Co5NiIn2 (I4/mmm)

Co5NiIn2 was modelled from Ni3In (Pm-3m) by replacing 83.3% of the Ni by Co in an ordered pattern.

Structure relaxed by PBEsol in our DFT code. Also run on that structure: the hybrid HSE06 (our DFT code) and r2SCAN (VASP). Relaxed separately: the machine-learned potential SevenNet-0.

Computing times, on virtual CPUs of a shared AMD EPYC server
Method | k-points | One run
PBEsol (our DFT code) | 9×9×9 | 72 s on 1 CPU
r2SCAN (VASP) | 9×9×9 | not given
HSE06 (our DFT code) | 7×7×7 | 2.3 min on 12 CPUs
RPA@PBEsol (VASP) | n/a | not given
SevenNet-0 | n/a | under 1 s on 1 CPU
PBEsol+DMFT (w2dynamics) | 8×8×8 | not given
One run is the wall time to compute the 8-atom cell from scratch, at fixed geometry with those k-points, plus any analysis of its bands, orbitals and charges, which differs between methods. The RPA's time for a cell covers about twenty starts of its program, on the primitive cell and several k-meshes, which count as one run. DMFT's k-points and times are for primitive cells, which can have fewer atoms, and one run covers its bands and all the iterations of its loop.

A machine-learned potential finds that this structure, once disturbed, distorts and gains at least 22 meV per atom. HSE06 tends to make a metal's bands too wide and its moments too large, so a GGA is often nearer to measurement. The density of states is a broadened average over interpolated bands, and can be 20% or more from the value at the Fermi level itself. The spins were started parallel, and another order may lie lower.

The crystal is tetragonal (I4/mmm). Its primitive cell in POSCAR format:
Co5NiIn2
1.0
3.6607 0 3.7468
0 3.6607 3.7468
-3.6607 0 3.7468
Co Ni In
5 1 2
Direct
0 0.5 0
0.5 0.5 0.5
0.5 0 0
0 0 0.5
0.5 0.5 0
0 0.5 0.5
0 0 0
0.5 0 0.5

Property | Method and value
Formation energy (eV/atom) | PBEsol gives 0.191, SevenNet-0 gives 0.147
Spin moment per atom (μB) | PBEsol gives 0.87, HSE06 gives 1.04, r2SCAN gives 0.98
Volume per atom (Å³) | PBEsol gives 12.55, SevenNet-0 gives 13.14
Bulk modulus (GPa) | SevenNet-0 gives 142
Density of states within 0.4 eV of E_F (states/eV per atom) | PBEsol gives 1.44, HSE06 gives 0.38, r2SCAN gives 0.83

It has no band gap in PBEsol, and the states at the Fermi level are mainly Co d. It has none in HSE06 either. Dynamical mean-field theory (PBEsol+DMFT in w2dynamics; U = 7.3 eV and J = 0.88 eV on Co d; U = 8.5 eV and J = 0.93 eV on Ni d) describes the paramagnet at 600 K. Such results depend on U and J. The paramagnet is a metal whose quasiparticles are damped, so its mass enhancement is rough. It has a mass enhancement of 3.3 and unscreened d moments of up to 1.1 μB.

At 0 K, SevenNet-0 finds no imaginary vibration in a supercell of 64 atoms. In PBEsol it is unstable against its elements. The RPA's numerical error is about 5 meV per atom in a crystal with a clear gap and 15 in one without (40 in a magnetic metal), or at times three times that, so it doesn't resolve smaller differences. Its formation energies count from magnetic elements whose own energies can be 0.1 to 0.2 eV per atom off. In RPA@PBEsol (VASP), at the PBEsol geometry and so with some strain energy, this crystal's formation energy from the elements is 0.138 eV/atom.